Relaxed structures: Zr5AlSb3

One point defect at a time was put into Zr5AlSb3: Al vacancy; Zr-on-Al antisite; Sb-on-Al antisite. The perfect cell has 36 atoms. Its lattice was held, and the atoms relaxed.

A neutral Al vacancy in Zr5AlSb3 (P63/mcm), 36-atom cell, relaxed in r2SCAN:
{"group": "P-31m", "cell": {"a": 8.686, "c": 11.694}, "sites": [["Al", "1b", 0, 0, 0.5], ["Al", "2e", 0, 0, 0.2521], ["Sb", "6k", 0, 0.3845, 0.8753], ["Sb", "6k", 0, 0.3871, 0.3731], ["Zr", "2c", "1/3", "2/3", 0], ["Zr", "2d", "1/3", "2/3", 0.5], ["Zr", "4h", "1/3", "2/3", 0.2492], ["Zr", "6k", 0, 0.2651, 0.1212], ["Zr", "6k", 0, 0.2706, 0.6222]]}

A neutral Al vacancy in Zr5AlSb3 (P63/mcm), 36-atom cell, relaxed in PBEsol:
{"group": "P-31m", "cell": {"a": 8.596, "c": 11.59}, "sites": [["Al", "1b", 0, 0, 0.5], ["Al", "2e", 0, 0, 0.2514], ["Sb", "6k", 0, 0.3851, 0.8747], ["Sb", "6k", 0, 0.3861, 0.3729], ["Zr", "2c", "1/3", "2/3", 0], ["Zr", "2d", "1/3", "2/3", 0.5], ["Zr", "4h", "1/3", "2/3", 0.2494], ["Zr", "6k", 0, 0.2654, 0.1199], ["Zr", "6k", 0, 0.2719, 0.6225]]}

A neutral Zr-on-Al antisite in Zr5AlSb3 (P63/mcm), 36-atom cell, relaxed in r2SCAN:
{"group": "P-31m", "cell": {"a": 8.686, "c": 11.694}, "sites": [["Al", "1b", 0, 0, 0.5], ["Al", "2e", 0, 0, 0.2473], ["Sb", "6k", 0, 0.3751, 0.8767], ["Sb", "6k", 0, 0.3895, 0.3767], ["Zr", "1a", 0, 0, 0], ["Zr", "2c", "1/3", "2/3", 0], ["Zr", "2d", "1/3", "2/3", 0.5], ["Zr", "4h", "1/3", "2/3", 0.2497], ["Zr", "6k", 0, 0.2689, 0.623], ["Zr", "6k", 0, 0.2844, 0.1302]]}

A neutral Zr-on-Al antisite in Zr5AlSb3 (P63/mcm), 36-atom cell, relaxed in PBEsol:
{"group": "P-31m", "cell": {"a": 8.596, "c": 11.59}, "sites": [["Al", "1b", 0, 0, 0.5], ["Al", "2e", 0, 0, 0.2474], ["Sb", "6k", 0, 0.3762, 0.8763], ["Sb", "6k", 0, 0.3883, 0.3768], ["Zr", "1a", 0, 0, 0], ["Zr", "2c", "1/3", "2/3", 0], ["Zr", "2d", "1/3", "2/3", 0.5], ["Zr", "4h", "1/3", "2/3", 0.2498], ["Zr", "6k", 0, 0.2704, 0.6234], ["Zr", "6k", 0, 0.2839, 0.1291]]}

A neutral Sb-on-Al antisite in Zr5AlSb3 (P63/mcm), 36-atom cell, relaxed in r2SCAN:
{"group": "P-31m", "cell": {"a": 8.686, "c": 11.694}, "sites": [["Al", "1b", 0, 0, 0.5], ["Al", "2e", 0, 0, 0.2555], ["Sb", "1a", 0, 0, 0], ["Sb", "6k", 0, 0.3879, 0.3764], ["Sb", "6k", 0, 0.3889, 0.8736], ["Zr", "2c", "1/3", "2/3", 0], ["Zr", "2d", "1/3", "2/3", 0.5], ["Zr", "4h", "1/3", "2/3", 0.2504], ["Zr", "6k", 0, 0.2709, 0.6247], ["Zr", "6k", 0, 0.2749, 0.1291]]}

A neutral Sb-on-Al antisite in Zr5AlSb3 (P63/mcm), 36-atom cell, relaxed in PBEsol:
{"group": "P-31m", "cell": {"a": 8.596, "c": 11.59}, "sites": [["Al", "1b", 0, 0, 0.5], ["Al", "2e", 0, 0, 0.2551], ["Sb", "1a", 0, 0, 0], ["Sb", "6k", 0, 0.3871, 0.3763], ["Sb", "6k", 0, 0.388, 0.8737], ["Zr", "2c", "1/3", "2/3", 0], ["Zr", "2d", "1/3", "2/3", 0.5], ["Zr", "4h", "1/3", "2/3", 0.2504], ["Zr", "6k", 0, 0.272, 0.6248], ["Zr", "6k", 0, 0.2758, 0.1285]]}
